Mg3YZn4 (P4/mmm)

This crystal was modelled from Mg3YPd4 (P4/mmm) by replacing Pd by Zn.

Structure relaxed by r2SCAN in our DFT code. Relaxed separately: PBEsol (our DFT code) and the machine-learned potential PET-OMAD-S.

Computing times, on virtual CPUs of a shared AMD EPYC server
Method | k-points | One run
r2SCAN (our DFT code) | 8×8×6 | 43 s on 1 CPU
r2SCAN (VASP) | 8×8×6 | not given
PBEsol (our DFT code) | 8×8×6 | 39 s on 1 CPU
MS2 (VASP) | 8×8×6 | not given
OFR2 (VASP) | 8×8×6 | not given
HSE06 (our DFT code) | 7×7×5 | 32 s on 6 CPUs
PET-OMAD-S | n/a | under 1 s on 1 CPU
One run is the wall time to compute the 8-atom cell from scratch, at fixed geometry with those k-points, plus any analysis of its bands, orbitals and charges, which differs between methods.

A machine-learned potential finds that this structure, once disturbed, distorts and gains at least 21 meV per atom. The density of states is a broadened average over interpolated bands, and can be 20% or more from the value at the Fermi level itself.

Formation energy (eV/atom): r2SCAN gives −0.191, PBEsol gives −0.179, PET-OMAD-S gives −0.198
Volume per atom (Å³): r2SCAN gives 18.65, PBEsol gives 18.34, PET-OMAD-S gives 18.33
Bulk modulus (GPa): PBEsol gives 60, PET-OMAD-S gives 56
Density of states at E_F (states/eV per atom): r2SCAN gives 0.40, PBEsol gives 0.42

It has no band gap in r2SCAN, and the states at the Fermi level are mainly Y d and Zn p. It has none in HSE06 either.

At 0 K, PBEsol finds no imaginary vibration at the zone centre, though PET-OMAD-S finds it unstable, with imaginary vibration in a supercell of 64 atoms (down to 65i cm⁻¹).

The crystal is tetragonal (P4/mmm). Its primitive cell in JSON:
{"lattice_angstrom": [[4.6105, 0.0, 0.0], [0.0, 4.6105, 0.0], [0.0, 0.0, 7.0206]], "species": ["Mg", "Mg", "Mg", "Y", "Zn", "Zn", "Zn", "Zn"], "fractional": [[0.0, 0.0, 0.5], [0.5, 0.5, 0.0], [0.5, 0.5, 0.5], [0.0, 0.0, 0.0], [0.0, 0.5, 0.2661], [0.0, 0.5, 0.7339], [0.5, 0.0, 0.2661], [0.5, 0.0, 0.7339]]}